Crystal record: Ti4GaSiN2 (P-6m2)

This crystal was built from V4GaSiN2 (P-6m2) by replacing V by Ti.

r2SCAN: meta-GGA DFT (our DFT code), gave the structure
PBEsol: plane-wave DFT (our DFT code), relaxed for itself

Computing times, on virtual CPUs of a shared AMD EPYC server
Method | k-points | One run
r2SCAN (our DFT code) | 15×15×3 | 49 s on 1 CPU
PBEsol (our DFT code) | 15×15×3 | 31 s on 1 CPU
MS2 (GPAW) | 15×15×3 | not given
HSE06 (our DFT code) | 12×12×3 | 42 s on 6 CPUs
HSE12 (our DFT code) | 12×12×3 | 43 s on 6 CPUs
One run is the wall time to compute the 8-atom cell from scratch, at fixed geometry with those k-points, plus any analysis of its bands, orbitals and charges, which differs between methods.

The resistivity is only the part that phonons cause in a perfect, ordered crystal, by the Boltzmann equation with harmonic phonons and no thermal expansion. In tests, half of 74 compounds measured 1.1 to 2 times r2SCAN's value, or 1.2 to 2.1 times PBEsol's, in part from their defects. A quarter measured more, carbides often several times as much, and a few about a third less than was computed. The mean over directions is the inverse of the mean conductivity, and is near a polycrystal's value.

data_Ti4GaSiN2
_symmetry_space_group_name_H-M 'P-6m2'
_symmetry_Int_Tables_number 187
_cell_length_a 2.988
_cell_length_b 2.988
_cell_length_c 13.013
_cell_angle_alpha 90
_cell_angle_beta 90
_cell_angle_gamma 120
loop_
_atom_site_label
_atom_site_fract_x
_atom_site_fract_y
_atom_site_fract_z
N1 0.3333 0.6667 0.2541
Si1 0 0 0.5
Ti1 0.6667 0.3333 0.3456
Ti2 0 0 0.1664
Ga1 0.6667 0.3333 0

At 0 K, r2SCAN finds no imaginary vibration in a supercell of 400 atoms.

Method | Formation energy (eV/atom) | Volume per atom (Å³) | Resistivity from phonons at 300 K (mean over directions), in μΩ cm | Bulk modulus (GPa)
r2SCAN | −1.322 | 12.58 | 28.1 | n/a
PBEsol | −1.357 | 12.35 | 23.0 | 182

It has no band gap in r2SCAN, and the states at the Fermi level are mainly Ti d. It has none in HSE06 or HSE12 either.